Magnetic moments of Sr3FeCoO6 (R-3c)

The starting structure is that of Sr3NiRhO6 (R-3c), with Ni replaced by Fe, and Rh replaced by Co.

Method
VASP relaxed the atoms and the lattice in PBE+U, with PBE PAW potentials (O, Fe_pv, Co, Sr_sv), a 520 eV cutoff, Gaussian smearing of 0.05 eV, U = 5.3 eV on Fe d, U = 3.32 eV on Co d and 4×4×4 k-points along the computed cell's own vectors. r2SCAN was run once at that geometry, with no U, from the same starting spins. The spins are collinear and spin–orbit coupling is left out, so no moment has an orbital part. An atom's moment is the part within a sphere round it, so the atoms' moments needn't add up to the cell's. In a test, such moments on V to Ni lay typically 0.2 to 0.4 μB from measured ordered moments. In a test, a search of spin orders like the one below ended with antiparallel spins for three in four known antiferromagnets, and with parallel ones for seven in eight ferromagnets.

Computing times, on virtual CPUs of a shared Intel Xeon server
Method | k-points | Work | Runs | Total CPU time
PBE+U (VASP) | 4×4×4 | 1 cell of 22 atoms, relaxed | 10 | 6.1 h
r2SCAN (VASP) | 4×4×4 | 1 cell of 22 atoms, fixed geometry | 1 | 56 min
A total includes any relaxation, mostly from another method's geometry, and further runs for band edges, spin states, other properties or references, whose cells and meshes can differ.

The PBE+U formation energy is against the pure elements, each relaxed by the same method but with no U on Fe or Co. It includes the fitted corrections of Wang et al. (2021) that the Materials Project uses: −0.687 eV for each O, −2.256 eV for each Fe and −1.638 eV for each Co. In a test on known compounds, such values lay typically 0.05 eV per atom from measured enthalpies, and over 0.18 in one case of ten. It doesn't show whether the crystal is stable against other compounds.

Structure
The crystal is trigonal, R-3c (No. 167, hexagonal axes), with a = 9.637 Å, c = 10.722 Å. These and the sites are of the conventional cell, and the computed one has 22 atoms.

Element | Site | Position | Spin moment in PBE+U (μB) | Spin moment in r2SCAN (μB)
O | 36f | 0.1667, 0.1467, 0.1155 | 0.10 | 0.13
Fe | 6a | 0, 0, 1/4 | 4.22 | 4.03
Co | 6b | 0, 0, 0 | 0.00 | 0.02
Sr | 18e | 0, 0.6311, 1/4 | 0.01 | 0.00

Results
Property | Method and value
Net spin moment of the 22-atom cell | PBE+U gives 10.00 μB, r2SCAN gives 10.00 μB
Formation energy | PBE+U gives −2.460 eV/atom
Volume | PBE+U gives 13.07 Å³ per atom

In PBE+U the state given has parallel spins, and a gap at the computed k-points. Its spins started with sizes of 5 μB on Fe and 0.6 μB on Co. The crystal was first relaxed from a start with parallel spins, and one other pattern of signs was then tried at that geometry. The first state is the one given. The other had antiparallel spins that cancel, and lay within 1 meV per atom of Fe of it, above or below. So small a difference leaves the true order open. The same was done from high starting moments on Co, which ended 66 meV per atom higher, with up to 3.0 μB on Co. The relaxation kept the symmetry of the atoms and their starting spins. Any distortions of under 0.02 Å were then averaged out.